Relaxed structures: Hf2V3Rh

In Hf2V3Rh, every Hf atom was replaced by Sc, Ti or Ta. Each began in the structure of Hf2V3Rh, and the atoms and the lattice relaxed within its symmetry.

Hf2V3Rh (R-3m), relaxed in AM05 (VASP):
{"group": "R-3m", "cell": {"a": 5.07, "c": 12.687}, "sites": [["Hf", "6c", 0, 0, 0.3749], ["Rh", "3a", 0, 0, 0], ["V", "9d", 0, 0.5, 0.5]]}

Hf2V3Rh (R-3m), relaxed in r2SCAN+D3(BJ)-ATM (our DFT code):
{"group": "R-3m", "cell": {"a": 5.115, "c": 12.691}, "sites": [["Hf", "6c", 0, 0, 0.3752], ["Rh", "3a", 0, 0, 0], ["V", "9d", 0, 0.5, 0.5]]}

Hf2V3Rh (R-3m), relaxed in OFR2 (VASP):
{"group": "R-3m", "cell": {"a": 5.101, "c": 12.66}, "sites": [["Hf", "6c", 0, 0, 0.3751], ["Rh", "3a", 0, 0, 0], ["V", "9d", 0, 0.5, 0.5]]}

Hf2V3Rh (R-3m), relaxed in BLYP (SIESTA):
{"group": "R-3m", "cell": {"a": 5.201, "c": 12.975}, "sites": [["Hf", "6c", 0, 0, 0.3753], ["Rh", "3a", 0, 0, 0], ["V", "9d", 0, 0.5, 0.5]]}

Sc2V3Rh (R-3m), relaxed in PBEsol (our DFT code):
{"group": "R-3m", "cell": {"a": 5.021, "c": 13.101}, "sites": [["Rh", "3a", 0, 0, 0], ["Sc", "6c", 0, 0, 0.3746], ["V", "9d", 0, 0.5, 0.5]]}

Sc2V3Rh (R-3m), relaxed in AM05 (VASP):
{"group": "R-3m", "cell": {"a": 5.024, "c": 13.092}, "sites": [["Rh", "3a", 0, 0, 0], ["Sc", "6c", 0, 0, 0.3745], ["V", "9d", 0, 0.5, 0.5]]}

Sc2V3Rh (R-3m), relaxed in r2SCAN+D3(BJ)-ATM (our DFT code):
{"group": "R-3m", "cell": {"a": 5.022, "c": 13.31}, "sites": [["Rh", "3a", 0, 0, 0], ["Sc", "6c", 0, 0, 0.3743], ["V", "9d", 0, 0.5, 0.5]]}

Sc2V3Rh (R-3m), relaxed in OFR2 (VASP):
{"group": "R-3m", "cell": {"a": 5.056, "c": 13.101}, "sites": [["Rh", "3a", 0, 0, 0], ["Sc", "6c", 0, 0, 0.3748], ["V", "9d", 0, 0.5, 0.5]]}

Sc2V3Rh (R-3m), relaxed in HSE06 (our DFT code):
{"group": "R-3m", "cell": {"a": 5.035, "c": 13.286}, "sites": [["Rh", "3a", 0, 0, 0], ["Sc", "6c", 0, 0, 0.3745], ["V", "9d", 0, 0.5, 0.5]]}

Ti2V3Rh (R-3m), relaxed in PBEsol (our DFT code):
{"group": "R-3m", "cell": {"a": 4.926, "c": 12.378}, "sites": [["Rh", "3a", 0, 0, 0], ["Ti", "6c", 0, 0, 0.3741], ["V", "9d", 0, 0.5, 0.5]]}

Ti2V3Rh (R-3m), relaxed in AM05 (VASP):
{"group": "R-3m", "cell": {"a": 4.925, "c": 12.364}, "sites": [["Rh", "3a", 0, 0, 0], ["Ti", "6c", 0, 0, 0.3741], ["V", "9d", 0, 0.5, 0.5]]}

Ti2V3Rh (R-3m), relaxed in r2SCAN+D3(BJ)-ATM (our DFT code):
{"group": "R-3m", "cell": {"a": 4.96, "c": 12.363}, "sites": [["Rh", "3a", 0, 0, 0], ["Ti", "6c", 0, 0, 0.3746], ["V", "9d", 0, 0.5, 0.5]]}

Ti2V3Rh (R-3m), relaxed in OFR2 (VASP):
{"group": "R-3m", "cell": {"a": 4.958, "c": 12.346}, "sites": [["Rh", "3a", 0, 0, 0], ["Ti", "6c", 0, 0, 0.3745], ["V", "9d", 0, 0.5, 0.5]]}

Ti2V3Rh (R-3m), relaxed in HSE06 (our DFT code):
{"group": "R-3m", "cell": {"a": 4.97, "c": 12.259}, "sites": [["Rh", "3a", 0, 0, 0], ["Ti", "6c", 0, 0, 0.3751], ["V", "9d", 0, 0.5, 0.5]]}

Ta2V3Rh (R-3m), relaxed in PBEsol (our DFT code):
{"group": "R-3m", "cell": {"a": 4.936, "c": 12.542}, "sites": [["Rh", "3a", 0, 0, 0], ["Ta", "6c", 0, 0, 0.3731], ["V", "9d", 0, 0.5, 0.5]]}

Ta2V3Rh (R-3m), relaxed in AM05 (VASP):
{"group": "R-3m", "cell": {"a": 4.931, "c": 12.529}, "sites": [["Rh", "3a", 0, 0, 0], ["Ta", "6c", 0, 0, 0.373], ["V", "9d", 0, 0.5, 0.5]]}

Ta2V3Rh (R-3m), relaxed in r2SCAN+D3(BJ)-ATM (our DFT code):
{"group": "R-3m", "cell": {"a": 4.964, "c": 12.533}, "sites": [["Rh", "3a", 0, 0, 0], ["Ta", "6c", 0, 0, 0.3733], ["V", "9d", 0, 0.5, 0.5]]}

Ta2V3Rh (R-3m), relaxed in OFR2 (VASP):
{"group": "R-3m", "cell": {"a": 4.958, "c": 12.519}, "sites": [["Rh", "3a", 0, 0, 0], ["Ta", "6c", 0, 0, 0.3733], ["V", "9d", 0, 0.5, 0.5]]}

Ta2V3Rh (R-3m), relaxed in HSE06 (our DFT code):
{"group": "R-3m", "cell": {"a": 4.955, "c": 12.547}, "sites": [["Rh", "3a", 0, 0, 0], ["Ta", "6c", 0, 0, 0.3733], ["V", "9d", 0, 0.5, 0.5]]}

Ta2V3Rh (R-3m), relaxed in BLYP (SIESTA):
{"group": "R-3m", "cell": {"a": 5.053, "c": 12.819}, "sites": [["Rh", "3a", 0, 0, 0], ["Ta", "6c", 0, 0, 0.373], ["V", "9d", 0, 0.5, 0.5]]}

Ti2V3Rh (R-3m), held on the lattice of Hf2V3Rh, relaxed in r2SCAN (our DFT code):
{"group": "R-3m", "cell": {"a": 5.132, "c": 12.715}, "sites": [["Rh", "3a", 0, 0, 0], ["Ti", "6c", 0, 0, 0.3748], ["V", "9d", 0, 0.5, 0.5]]}

Ti2V3Rh (R-3m), held on the lattice of Hf2V3Rh, relaxed in PBEsol (our DFT code):
{"group": "R-3m", "cell": {"a": 5.076, "c": 12.697}, "sites": [["Rh", "3a", 0, 0, 0], ["Ti", "6c", 0, 0, 0.3743], ["V", "9d", 0, 0.5, 0.5]]}

Ti2V3Rh (R-3m), held on the lattice of Hf2V3Rh, relaxed in AM05 (VASP):
{"group": "R-3m", "cell": {"a": 5.07, "c": 12.687}, "sites": [["Rh", "3a", 0, 0, 0], ["Ti", "6c", 0, 0, 0.3742], ["V", "9d", 0, 0.5, 0.5]]}

Ti2V3Rh (R-3m), held on the lattice of Hf2V3Rh, relaxed in r2SCAN+D3(BJ)-ATM (our DFT code):
{"group": "R-3m", "cell": {"a": 5.115, "c": 12.69}, "sites": [["Rh", "3a", 0, 0, 0], ["Ti", "6c", 0, 0, 0.3749], ["V", "9d", 0, 0.5, 0.5]]}

Ti2V3Rh (R-3m), held on the lattice of Hf2V3Rh, relaxed in OFR2 (VASP):
{"group": "R-3m", "cell": {"a": 5.101, "c": 12.66}, "sites": [["Rh", "3a", 0, 0, 0], ["Ti", "6c", 0, 0, 0.3747], ["V", "9d", 0, 0.5, 0.5]]}

Ti2V3Rh (R-3m), held on the lattice of Hf2V3Rh, relaxed in HSE06 (our DFT code):
{"group": "R-3m", "cell": {"a": 5.137, "c": 12.625}, "sites": [["Rh", "3a", 0, 0, 0], ["Ti", "6c", 0, 0, 0.3757], ["V", "9d", 0, 0.5, 0.5]]}
